Relaxed structures: Co2FeSi

The Si and Fe atoms of Co2FeSi were arranged in different patterns on the sites that they share. All patterns used one cell of 16 atoms with 8 of these sites, and the atoms and the lattice relaxed.

Co2FeSi (Fm-3m), spin-polarized, relaxed in BEEF-vdW (VASP):
{"group": "Fm-3m", "cell": {"a": 5.633}, "sites": [["Co", "8c", 0.25, 0.25, 0.25], ["Fe", "4a", 0, 0, 0], ["Si", "4b", 0, 0, 0.5]]}

Co2FeSi (Pm-3m), spin-polarized, relaxed in BEEF-vdW (VASP):
{"group": "Pm-3m", "cell": {"a": 5.623}, "sites": [["Co", "8g", 0.2576, 0.2576, 0.2576], ["Fe", "1a", 0, 0, 0], ["Fe", "3d", 0, 0, 0.5], ["Si", "1b", 0.5, 0.5, 0.5], ["Si", "3c", 0, 0.5, 0.5]]}

Co2FeSi (P42/mmc), spin-polarized, relaxed in BEEF-vdW (VASP):
{"group": "P4_2/mmc", "cell": {"a": 5.657, "c": 5.572}, "sites": [["Co", "8n", 0.2576, 0.2576, 0.25], ["Fe", "2a", 0, 0, 0], ["Fe", "2d", 0, 0.5, 0.5], ["Si", "2b", 0.5, 0.5, 0], ["Si", "2c", 0, 0.5, 0]]}

Co2FeSi (P4/mmm), spin-polarized, relaxed in PBEsol (VASP):
{"group": "P4/mmm", "cell": {"a": 2.668, "c": 5.932}, "sites": [["Co", "2h", 0.5, 0.5, 0.2703], ["Fe", "1a", 0, 0, 0], ["Si", "1b", 0, 0, 0.5]]}

Co2FeSi (P4/mmm), spin-polarized, relaxed in BEEF-vdW (VASP):
{"group": "P4/mmm", "cell": {"a": 2.72, "c": 5.971}, "sites": [["Co", "2h", 0.5, 0.5, 0.271], ["Fe", "1a", 0, 0, 0], ["Si", "1b", 0, 0, 0.5]]}
